Relaxed structures: InGa2BN4

In InGa2BN4, every N atom was replaced by P or As. Each began in the structure of InGa2BN4, and the atoms and the lattice relaxed within its symmetry.

InGa2BN4 (P3m1), unstable to distortion according to a learned potential, relaxed in PBE (VASP):
{"group": "P3m1", "cell": {"a": 3.164, "c": 10.457}, "sites": [["B", "1a", 0, 0, 0.0247], ["Ga", "1a", 0, 0, 0.4887], ["Ga", "1b", "1/3", "2/3", 0.2355], ["In", "1b", "1/3", "2/3", 0.7671], ["N", "1a", 0, 0, 0.168], ["N", "1a", 0, 0, 0.6709], ["N", "1b", "1/3", "2/3", 0.4203], ["N", "1b", "1/3", "2/3", 0.9748]]}

InGa2BP4 (P3m1), relaxed in PBE (VASP):
{"group": "P3m1", "cell": {"a": 3.789, "c": 12.737}, "sites": [["B", "1a", 0, 0, 0.0148], ["Ga", "1a", 0, 0, 0.4917], ["Ga", "1b", "1/3", "2/3", 0.2393], ["In", "1b", "1/3", "2/3", 0.7654], ["P", "1a", 0, 0, 0.1709], ["P", "1a", 0, 0, 0.6764], ["P", "1b", "1/3", "2/3", 0.4251], ["P", "1b", "1/3", "2/3", 0.9664]]}

InGa2BAs4 (P3m1), relaxed in PBE (VASP):
{"group": "P3m1", "cell": {"a": 3.965, "c": 13.294}, "sites": [["As", "1a", 0, 0, 0.1719], ["As", "1a", 0, 0, 0.6773], ["As", "1b", "1/3", "2/3", 0.4258], ["As", "1b", "1/3", "2/3", 0.9654], ["B", "1a", 0, 0, 0.0132], ["Ga", "1a", 0, 0, 0.492], ["Ga", "1b", "1/3", "2/3", 0.2393], ["In", "1b", "1/3", "2/3", 0.7651]]}
